Relaxed structures: MnFeNi

A uniaxial stress strained MnFeNi along [0001]. Positive strain is tensile. The atoms and the rest of the lattice relaxed, so that the only stress is the imposed one.

MnFeNi (P3m1), -0.75% uniaxial strain along [0001], relaxed in PBEsol (Quantum ESPRESSO):
{"group": "P3m1", "cell": {"a": 2.431, "c": 5.934}, "sites": [["Fe", "1c", "2/3", "1/3", 0.3433], ["Mn", "1b", "1/3", "2/3", 0.6568], ["Ni", "1a", 0, 0, 0.9999]]}

MnFeNi (P3m1), -1.5% uniaxial strain along [0001], relaxed in PBEsol (Quantum ESPRESSO):
{"group": "P3m1", "cell": {"a": 2.434, "c": 5.889}, "sites": [["Fe", "1c", "2/3", "1/3", 0.3429], ["Mn", "1b", "1/3", "2/3", 0.6572], ["Ni", "1a", 0, 0, 0.9999]]}

MnFeNi (P3m1), -2.25% uniaxial strain along [0001], relaxed in PBEsol (Quantum ESPRESSO):
{"group": "P3m1", "cell": {"a": 2.438, "c": 5.844}, "sites": [["Fe", "1c", "2/3", "1/3", 0.3426], ["Mn", "1b", "1/3", "2/3", 0.6575], ["Ni", "1a", 0, 0, 0.9999]]}

MnFeNi (P3m1), -2.25% uniaxial strain along [0001], other dimensions held, relaxed in PBEsol (Quantum ESPRESSO):
{"group": "P3m1", "cell": {"a": 2.427, "c": 5.844}, "sites": [["Fe", "1c", "2/3", "1/3", 0.3425], ["Mn", "1b", "1/3", "2/3", 0.6576], ["Ni", "1a", 0, 0, 0.9999]]}
